Relaxed structures: VS

In VS, every V atom was replaced by Nb or In. Each began in the structure of VS, and the atoms and the lattice relaxed within its symmetry.

VS (Pnma), relaxed in PBEsol (our DFT code):
{"group": "Pnma", "cell": {"a": 5.769, "b": 3.15, "c": 5.717}, "sites": [["S", "4c", 0.2176, 0.25, 0.5758], ["V", "4c", 0.0106, 0.25, 0.1979]]}

VS (Pnma), relaxed in optB86b-vdW (VASP):
{"group": "Pnma", "cell": {"a": 5.83, "b": 3.187, "c": 5.754}, "sites": [["S", "4c", 0.2166, 0.25, 0.5763], ["V", "4c", 0.0114, 0.25, 0.1956]]}

VS (Pnma), relaxed in MS-PBEl (VASP):
{"group": "Pnma", "cell": {"a": 5.859, "b": 3.211, "c": 5.759}, "sites": [["S", "4c", 0.2096, 0.25, 0.575], ["V", "4c", 0.0146, 0.25, 0.1872]]}

VS (Pnma), relaxed in HSE06 (our DFT code):
{"group": "Pnma", "cell": {"a": 5.952, "b": 3.183, "c": 5.633}, "sites": [["S", "4c", 0.2094, 0.25, 0.573], ["V", "4c", 0.0176, 0.25, 0.1755]]}

VS (Pnma), relaxed in HSE12 (our DFT code):
{"group": "Pnma", "cell": {"a": 5.979, "b": 3.175, "c": 5.617}, "sites": [["S", "4c", 0.2094, 0.25, 0.5723], ["V", "4c", 0.018, 0.25, 0.1728]]}

VS (Pnma), relaxed in rev-vdW-DF2 (CP2K):
{"group": "Pnma", "cell": {"a": 5.829, "b": 3.197, "c": 5.763}, "sites": [["S", "4c", 0.2172, 0.25, 0.5769], ["V", "4c", 0.0109, 0.25, 0.1963]]}

NbS (Cmcm), relaxed in PBEsol (our DFT code):
{"group": "Cmcm", "cell": {"a": 3.251, "b": 5.641, "c": 6.598}, "sites": [["Nb", "4a", 0, 0, 0], ["S", "4c", 0, 0.3329, 0.25]]}

NbS (Cmcm), relaxed in optB86b-vdW (VASP):
{"group": "Cmcm", "cell": {"a": 3.272, "b": 5.679, "c": 6.656}, "sites": [["Nb", "4a", 0, 0, 0], ["S", "4c", 0, 0.3328, 0.25]]}

NbS (Cmcm), relaxed in r2SCAN (our DFT code):
{"group": "Cmcm", "cell": {"a": 3.293, "b": 5.717, "c": 6.63}, "sites": [["Nb", "4a", 0, 0, 0], ["S", "4c", 0, 0.3329, 0.25]]}

NbS (Cmcm), relaxed in MS-PBEl (VASP):
{"group": "Cmcm", "cell": {"a": 3.272, "b": 5.681, "c": 6.655}, "sites": [["Nb", "4a", 0, 0, 0], ["S", "4c", 0, 0.3328, 0.25]]}

NbS (Cmcm), relaxed in HSE06 (our DFT code):
{"group": "Cmcm", "cell": {"a": 3.269, "b": 5.654, "c": 6.599}, "sites": [["Nb", "4a", 0, 0, 0], ["S", "4c", 0, 0.3332, 0.75]]}

NbS (Cmcm), relaxed in HSE12 (our DFT code):
{"group": "Cmcm", "cell": {"a": 3.265, "b": 5.648, "c": 6.591}, "sites": [["Nb", "4a", 0, 0, 0], ["S", "4c", 0, 0.3331, 0.75]]}

NbS (Cmcm), relaxed in rev-vdW-DF2 (CP2K):
{"group": "Cmcm", "cell": {"a": 3.276, "b": 5.682, "c": 6.663}, "sites": [["Nb", "4a", 0, 0, 0], ["S", "4c", 0, 0.333, 0.25]]}

InS (Cmcm), unstable to distortion according to a learned potential, relaxed in PBEsol (our DFT code):
{"group": "Cmcm", "cell": {"a": 3.799, "b": 6.58, "c": 6.994}, "sites": [["In", "4a", 0, 0, 0], ["S", "4c", 0, 0.3337, 0.75]]}

InS (Cmcm), unstable to distortion according to a learned potential, relaxed in r2SCAN (our DFT code):
{"group": "Cmcm", "cell": {"a": 3.843, "b": 6.654, "c": 7.035}, "sites": [["In", "4a", 0, 0, 0], ["S", "4c", 0, 0.3338, 0.75]]}

NbS (Pnma), held on the lattice of VS, relaxed in PBEsol (our DFT code):
{"group": "Pnma", "cell": {"a": 5.77, "b": 3.15, "c": 5.717}, "sites": [["Nb", "4c", 0.011, 0.25, 0.203], ["S", "4c", 0.2097, 0.25, 0.5732]]}

NbS (Pnma), held on the lattice of VS, relaxed in r2SCAN (our DFT code):
{"group": "Pnma", "cell": {"a": 5.844, "b": 3.209, "c": 5.76}, "sites": [["Nb", "4c", 0.0114, 0.25, 0.2014], ["S", "4c", 0.2106, 0.25, 0.5752]]}

NbS (Pnma), held on the lattice of VS, relaxed in HSE06 (our DFT code):
{"group": "Pnma", "cell": {"a": 5.954, "b": 3.181, "c": 5.634}, "sites": [["Nb", "4c", 0.0076, 0.25, 0.2093], ["S", "4c", 0.219, 0.25, 0.5782]]}

NbS (Pnma), held on the lattice of VS, relaxed in HSE12 (our DFT code):
{"group": "Pnma", "cell": {"a": 5.977, "b": 3.174, "c": 5.616}, "sites": [["Nb", "4c", 0.0072, 0.25, 0.2099], ["S", "4c", 0.2201, 0.25, 0.5785]]}
